Relaxed structures: ScGa3Al2N6

One point defect at a time was put into ScGa3Al2N6: N vacancy (next to 2 Al and 2 Ga); Al vacancy (site 1 of 2); Ga vacancy (site 3 of 3). The perfect cell has 36 atoms. Its lattice was held, and the atoms relaxed.

ScGa3Al2N6 (Cm), relaxed in r2SCAN (VASP):
{"group": "Cm", "cell": {"a": 11.702, "b": 3.212, "c": 7.62, "beta": 104.24}, "sites": [["Al", "2a", 0.1109, 0, 0.2201], ["Al", "2a", 0.3862, 0, 0.2727], ["Ga", "2a", 0.2251, 0.5, 0.9516], ["Ga", "2a", 0.2782, 0.5, 0.5474], ["Ga", "2a", 0.445, 0, 0.8973], ["N", "2a", 0.017, 0.5, 0.1596], ["N", "2a", 0.0742, 0.5, 0.7814], ["N", "2a", 0.1843, 0, 0.4716], ["N", "2a", 0.2385, 0, 0.1018], ["N", "2a", 0.349, 0.5, 0.8146], ["N", "2a", 0.3983, 0.5, 0.4086], ["Sc", "2a", 0.0535, 0, 0.6134]]}

ScGa3Al2N6 (Cm), relaxed in PBEsol (VASP):
{"group": "Cm", "cell": {"a": 11.685, "b": 3.209, "c": 7.605, "beta": 104.24}, "sites": [["Al", "2a", 0.1105, 0, 0.22], ["Al", "2a", 0.3861, 0, 0.2731], ["Ga", "2a", 0.2249, 0.5, 0.9513], ["Ga", "2a", 0.2783, 0.5, 0.5481], ["Ga", "2a", 0.4449, 0, 0.8966], ["N", "2a", 0.0167, 0.5, 0.1587], ["N", "2a", 0.0741, 0.5, 0.7806], ["N", "2a", 0.1845, 0, 0.4726], ["N", "2a", 0.2383, 0, 0.1008], ["N", "2a", 0.3489, 0.5, 0.8148], ["N", "2a", 0.3989, 0.5, 0.4101], ["Sc", "2a", 0.0539, 0, 0.6135]]}

A neutral N vacancy (next to 2 Al and 2 Ga) in ScGa3Al2N6 (Cm), 36-atom cell, spin-polarized, relaxed in r2SCAN (VASP):
35
Lattice="-5.851 -4.8177 -0.0053 5.851 -4.8177 0.0053 -1.8808 0 7.3839" pbc="T T T"
N -3.265 -4.873 0.762
N 2.586 -3.157 0.767
N -0.114 -1.606 1.147
N -0.121 -8.041 1.167
N -0.121 -4.807 1.167
Al -4.973 -4.833 1.612
Al 0.878 -3.197 1.617
Al 0.714 -6.424 1.675
Al -1.859 -1.606 1.939
Al -1.87 -8.032 2.014
Al -1.87 -4.816 2.014
N -1.912 -6.424 3.042
N 3.884 -4.835 2.995
N -1.967 -3.194 2.989
N 1.287 -6.424 3.44
N -4.587 -4.826 3.47
N 1.264 -3.204 3.475
Ga -3.616 -6.424 4.037
Ga 2.228 -4.805 4.028
Ga -3.623 -3.224 4.023
Sc -6.386 -4.806 4.526
Sc -0.535 -3.223 4.532
Sc -0.488 -6.424 4.586
N -0.59 -1.606 5.745
N -0.554 -8.03 5.82
N -0.554 -4.817 5.82
N -3.283 -6.424 6.004
N 2.566 -4.814 5.988
N -3.285 -3.216 5.983
Ga -2.321 -8.036 6.603
Ga -2.321 -4.811 6.603
Ga -2.33 -1.606 6.592
Ga -5.003 -6.424 7.003
Ga 0.881 -4.851 7.148
Ga -4.97 -3.178 7.143

A neutral N vacancy (next to 2 Al and 2 Ga) in ScGa3Al2N6 (Cm), 36-atom cell, spin-polarized, relaxed in PBEsol (VASP):
35
Lattice="-5.8423 -4.8128 -0.0057 5.8423 -4.8128 0.0057 -1.8775 0 7.3699" pbc="T T T"
N -3.26 -4.86 0.75
N 2.582 -3.162 0.756
N -0.118 -1.604 1.14
N -0.12 -8.032 1.157
N -0.12 -4.802 1.157
Al -4.969 -4.826 1.609
Al 0.873 -3.195 1.614
Al 0.74 -6.417 1.657
Al -1.862 -1.604 1.942
Al -1.865 -8.022 2.011
Al -1.865 -4.812 2.011
N -1.91 -6.417 3.045
N 3.88 -4.83 3.001
N -1.962 -3.192 2.995
N 1.29 -6.417 3.44
N -4.58 -4.82 3.473
N 1.262 -3.202 3.478
Ga -3.611 -6.417 4.033
Ga 2.224 -4.801 4.031
Ga -3.618 -3.221 4.025
Sc -6.375 -4.802 4.516
Sc -0.533 -3.22 4.522
Sc -0.484 -6.417 4.569
N -0.588 -1.604 5.729
N -0.554 -8.019 5.8
N -0.554 -4.815 5.8
N -3.281 -6.417 5.993
N 2.558 -4.812 5.986
N -3.284 -3.21 5.98
Ga -2.318 -8.026 6.588
Ga -2.318 -4.808 6.588
Ga -2.322 -1.604 6.578
Ga -4.996 -6.417 6.986
Ga 0.875 -4.849 7.128
Ga -4.967 -3.172 7.122

A neutral Al vacancy (site 1 of 2) in ScGa3Al2N6 (Cm), 36-atom cell, spin-polarized, relaxed in r2SCAN (VASP):
35
Lattice="-5.851 -4.8177 -0.0053 5.851 -4.8177 0.0053 -1.8808 0 7.3839" pbc="T T T"
N 2.399 -6.424 0.605
N -3.239 -4.816 0.742
N 2.612 -3.214 0.747
N 0.142 -1.606 1.073
N -0.11 -8.033 1.174
N -0.11 -4.814 1.174
Al -4.942 -4.777 1.636
Al 0.909 -3.252 1.642
Al 0.823 -6.424 1.656
Al -1.84 -8.016 1.988
Al -1.84 -4.831 1.988
N -1.954 -6.424 3.002
N 3.875 -4.634 3.143
N -1.976 -3.396 3.138
N 1.253 -6.424 3.49
N -4.582 -4.818 3.481
N 1.269 -3.211 3.486
Ga -3.62 -6.424 4.024
Ga 2.216 -4.831 4.046
Ga -3.636 -3.198 4.041
Sc -0.553 -6.424 4.543
Sc -6.365 -4.833 4.526
Sc -0.514 -3.196 4.531
N -0.595 -8.04 5.777
N -0.595 -4.807 5.777
N -0.613 -1.606 5.791
N -3.293 -6.424 6.005
N 2.545 -4.82 6.029
N -3.306 -3.21 6.023
Ga -2.326 -8.035 6.619
Ga -2.326 -4.812 6.619
Ga -2.359 -1.606 6.621
Ga -5.011 -6.424 7.021
Ga 0.863 -4.789 7.026
Ga -4.988 -3.241 7.02

A neutral Al vacancy (site 1 of 2) in ScGa3Al2N6 (Cm), 36-atom cell, spin-polarized, relaxed in PBEsol (VASP):
35
Lattice="-5.8423 -4.8128 -0.0057 5.8423 -4.8128 0.0057 -1.8775 0 7.3699" pbc="T T T"
N 2.407 -6.417 0.6
N -3.235 -4.81 0.731
N 2.607 -3.212 0.736
N 0.13 -1.604 1.069
N -0.111 -8.024 1.164
N -0.111 -4.81 1.164
Al 0.83 -6.417 1.645
Al -4.943 -4.781 1.629
Al 0.899 -3.24 1.634
Al -1.838 -8.011 1.986
Al -1.838 -4.824 1.986
N -1.949 -6.417 3.01
N 3.873 -4.634 3.146
N -1.97 -3.388 3.141
N 1.249 -6.417 3.492
N -4.572 -4.814 3.48
N 1.27 -3.207 3.486
Ga -3.616 -6.417 4.024
Ga 2.214 -4.827 4.043
Ga -3.628 -3.195 4.037
Sc -0.55 -6.417 4.535
Sc -6.353 -4.827 4.516
Sc -0.511 -3.195 4.521
N -0.595 -8.034 5.76
N -0.595 -4.8 5.76
N -0.61 -1.604 5.772
N -3.288 -6.417 5.996
N 2.543 -4.816 6.017
N -3.3 -3.206 6.011
Ga -2.324 -8.027 6.603
Ga -2.324 -4.807 6.603
Ga -2.354 -1.604 6.617
Ga -5.006 -6.417 7.007
Ga 0.862 -4.792 7.014
Ga -4.98 -3.229 7.008

A neutral Ga vacancy (site 3 of 3) in ScGa3Al2N6 (Cm), 36-atom cell, spin-polarized, relaxed in r2SCAN (VASP):
35
Lattice="-5.851 -4.8177 -0.0053 5.851 -4.8177 0.0053 -1.8808 0 7.3839" pbc="T T T"
N 2.62 -6.424 0.743
N -3.234 -4.807 0.757
N 2.617 -3.223 0.762
N -0.087 -8.024 1.181
N -0.087 -4.824 1.181
N -0.03 -1.606 1.382
Al 0.892 -6.424 1.617
Al -4.936 -4.791 1.622
Al 0.915 -3.239 1.628
Al -1.832 -8.027 2.016
Al -1.832 -4.82 2.016
Al -1.842 -1.606 2.005
N -1.961 -6.424 3.02
N 3.892 -4.819 3.006
N -1.96 -3.211 3
N 1.272 -6.424 3.465
N -4.598 -4.82 3.483
N 1.253 -3.21 3.488
Ga -3.641 -6.424 4.048
Ga 2.223 -4.817 3.984
Ga -3.629 -3.213 3.978
Sc -0.521 -6.424 4.522
Sc -6.413 -4.836 4.563
Sc -0.562 -3.193 4.568
N -0.592 -8.012 5.778
N -0.592 -4.835 5.778
N -0.586 -1.606 5.77
N 2.448 -4.613 5.923
N -3.403 -3.417 5.918
N -3.302 -6.424 6.025
Ga -2.299 -8.004 6.639
Ga -2.299 -4.844 6.639
Ga -5.045 -6.424 7.032
Ga 0.85 -4.824 7.036
Ga -5.002 -3.206 7.031

A neutral Ga vacancy (site 3 of 3) in ScGa3Al2N6 (Cm), 36-atom cell, spin-polarized, relaxed in PBEsol (VASP) (doubtful):
35
Lattice="-5.8423 -4.8128 -0.0057 5.8423 -4.8128 0.0057 -1.8775 0 7.3699" pbc="T T T"
N 2.62 -6.417 0.732
N -3.231 -4.799 0.749
N 2.611 -3.223 0.755
N -0.093 -8.015 1.171
N -0.093 -4.819 1.171
N -0.024 -1.604 1.394
Al 0.894 -6.417 1.609
Al -4.943 -4.8 1.609
Al 0.9 -3.221 1.615
Al -1.834 -8.019 2.015
Al -1.834 -4.815 2.015
Al -1.815 -1.604 1.995
N -1.965 -6.417 3.027
N 3.878 -4.811 3.014
N -1.964 -3.21 3.008
N 1.264 -6.417 3.466
N -4.593 -4.813 3.487
N 1.249 -3.209 3.493
Ga -3.644 -6.417 4.044
Ga 2.219 -4.82 4.001
Ga -3.623 -3.202 3.995
Sc -0.521 -6.417 4.514
Sc -6.403 -4.822 4.541
Sc -0.561 -3.2 4.547
N -0.595 -8.006 5.758
N -0.595 -4.828 5.758
N -0.543 -1.604 5.752
N 2.448 -4.613 5.911
N -3.394 -3.408 5.905
N -3.3 -6.417 6.011
Ga -2.303 -8.014 6.619
Ga -2.303 -4.82 6.619
Ga -5.022 -6.417 7.039
Ga 0.863 -4.82 7.008
Ga -4.979 -3.201 7.003
